Relaxed structures: YSc6InN8

One point defect at a time was put into YSc6InN8: N vacancy (next to 5 Sc and 1 Y); In-on-Sc antisite (site 1 of 3). The perfect cell has 32 atoms. Its lattice was held, and the atoms relaxed.

YSc6InN8 (C2/m), relaxed in r2SCAN:
{"group": "C2/m", "cell": {"a": 10.236, "b": 4.589, "c": 9.116, "beta": 116.45}, "sites": [["In", "2c", 0, 0, 0.5], ["N", "2b", 0, 0.5, 0], ["N", "2d", 0, 0.5, 0.5], ["N", "4i", 0.0014, 0, 0.7478], ["N", "4i", 0.2404, 0.5, 0.3719], ["N", "4i", 0.2417, 0.5, 0.8688], ["Sc", "4i", 0.0007, 0.5, 0.747], ["Sc", "4i", 0.2484, 0.5, 0.6218], ["Sc", "4i", 0.2491, 0, 0.8716], ["Y", "2a", 0, 0, 0]]}

A neutral N vacancy (next to 5 Sc and 1 Y) in YSc6InN8 (C2/m), 32-atom cell, relaxed in r2SCAN:
31
Lattice="-5.1177 -2.2945 -0.0248 -1.0172 2.2945 -8.1666 5.1177 -6.8834 0.0248" pbc="T T T"
Y -0.984 -2.301 -8.155
Y -6.102 0.007 -8.182
Sc -4.089 -2.295 -7.109
N 1.097 -2.298 -7.094
N -4.048 0.004 -7.122
Sc 0.992 -4.587 -6.999
Sc -2.077 -4.589 -6.112
N 3.048 -4.592 -6.09
N -2.065 -2.292 -6.109
Sc -2.067 0.001 -6.139
Sc 0.001 -6.884 -5.088
N -0.074 -4.59 -5.124
Sc 0.004 -2.294 -5.081
N -0.079 0 -5.126
N 2.063 -6.883 -4.051
N -3.064 -4.59 -4.095
In 2.067 -4.596 -4.051
In -3.046 -2.288 -4.087
Sc -0.976 -0.01 -3.187
Sc -1.021 -4.581 -3.113
N -0.928 -6.888 -3.032
N -0.943 -2.29 -3.036
Sc 0.97 -6.887 -2.088
N 1.063 -4.596 -2.051
N -4.076 -2.287 -2.081
Sc 1.02 -2.291 -2.064
N -2.107 -4.588 -1.075
Sc -2.028 -2.407 -1.05
Sc 3.074 -4.475 -1.017
N 0 -6.886 -0.015
N -0.033 -2.292 -0.011

A neutral N vacancy (next to 5 Sc and 1 Y) in YSc6InN8 (C2/m), 32-atom cell, relaxed in PBEsol:
31
Lattice="-5.0867 -2.2792 -0.0253 -1.0121 2.2792 -8.1145 5.0867 -6.8377 0.0253" pbc="T T T"
Y -0.979 -2.285 -8.103
Y -6.065 0.007 -8.13
Sc -4.065 -2.28 -7.066
N -4.028 0.004 -7.078
Sc 0.986 -4.556 -6.952
N 1.089 -2.283 -7.049
Sc -2.064 -4.558 -6.074
N 3.03 -4.561 -6.06
N -2.052 -2.277 -6.078
Sc -2.054 0 -6.101
Sc 0 -6.838 -5.057
N -0.082 -4.559 -5.095
Sc 0.004 -2.279 -5.05
N -0.089 0 -5.097
N -3.047 -4.559 -4.07
In -3.029 -2.273 -4.062
N 2.051 -6.837 -4.025
In 2.055 -4.565 -4.025
Sc -0.968 -0.01 -3.167
Sc -1.016 -4.551 -3.092
N -0.913 -6.843 -3.009
N -0.93 -2.274 -3.014
Sc 0.964 -6.841 -2.072
N -4.055 -2.271 -2.06
N 1.055 -4.565 -2.03
Sc 1.013 -2.277 -2.048
N -2.093 -4.558 -1.068
Sc 3.056 -4.445 -1.007
Sc -2.015 -2.391 -1.043
N 0 -6.841 -0.015
N -0.035 -2.277 -0.013

A neutral In-on-Sc antisite (site 1 of 3) in YSc6InN8 (C2/m), 32-atom cell, relaxed in r2SCAN:
32
Lattice="-5.1177 -2.2945 -0.0248 -1.0172 2.2945 -8.1666 5.1177 -6.8834 0.0248" pbc="T T T"
N -0.989 -0.002 -8.162
N -0.932 -4.586 -8.134
Sc 1.013 -4.602 -7.103
Sc -4.103 -2.281 -7.13
N -4.031 -0.005 -7.097
N 1.07 -2.289 -7.026
Sc -2.062 -4.585 -6.087
N 3.053 -4.585 -6.098
N -2.064 -2.298 -6.119
Sc -2.064 -0.003 -6.107
Sc 0 -6.887 -5.078
N -0.084 -4.59 -5.123
Sc 0.003 -2.291 -5.079
N -0.085 0.001 -5.127
N -3.06 -4.589 -4.086
In 2.04 -4.59 -4.091
In -3.069 -2.294 -4.099
N -3.063 -0.001 -4.094
N -0.93 -6.888 -3.084
Sc -1.023 -4.587 -3.095
Sc -1.024 -0.003 -3.099
N -0.934 -2.291 -3.048
Sc 1.054 -6.893 -2.072
N 1.005 -4.595 -2.089
N -4.087 -2.289 -2.085
Sc 1.042 -2.285 -2.064
N 3.013 -6.958 -1.061
N -2.108 -4.515 -1.076
Sc -2.043 -2.296 -1.062
In 3.08 -4.587 -1.008
Y 5.105 -6.881 0.02
Y 0.001 -4.59 -0.005

A neutral In-on-Sc antisite (site 1 of 3) in YSc6InN8 (C2/m), 32-atom cell, relaxed in PBEsol:
32
Lattice="-5.0867 -2.2792 -0.0253 -1.0121 2.2792 -8.1145 5.0867 -6.8377 0.0253" pbc="T T T"
N -0.914 -4.555 -8.078
N -0.978 -0.002 -8.109
Sc 1.006 -4.572 -7.058
Sc -4.08 -2.265 -7.087
N -4.008 -0.005 -7.05
N 1.059 -2.273 -6.97
N 3.037 -4.554 -6.069
N -2.05 -2.284 -6.09
Sc -2.051 -0.004 -6.07
Sc -2.049 -4.554 -6.047
N -0.093 -4.559 -5.092
N -0.094 0.001 -5.096
Sc 0 -6.842 -5.049
Sc 0.001 -2.276 -5.048
N -3.04 -4.559 -4.059
In 2.025 -4.56 -4.068
In -3.052 -2.278 -4.074
N -3.044 0 -4.069
N -0.915 -6.843 -3.067
Sc -1.018 -4.556 -3.074
Sc -1.019 -0.003 -3.08
N -0.92 -2.275 -3.026
Sc 1.046 -6.848 -2.058
N 0.99 -4.565 -2.072
N -4.067 -2.274 -2.065
Sc 1.033 -2.269 -2.049
N 2.996 -6.921 -1.055
N -2.095 -4.476 -1.068
Sc -2.032 -2.28 -1.054
In 3.062 -4.557 -0.997
Y 5.072 -6.835 0.02
Y 0.001 -4.56 -0.006
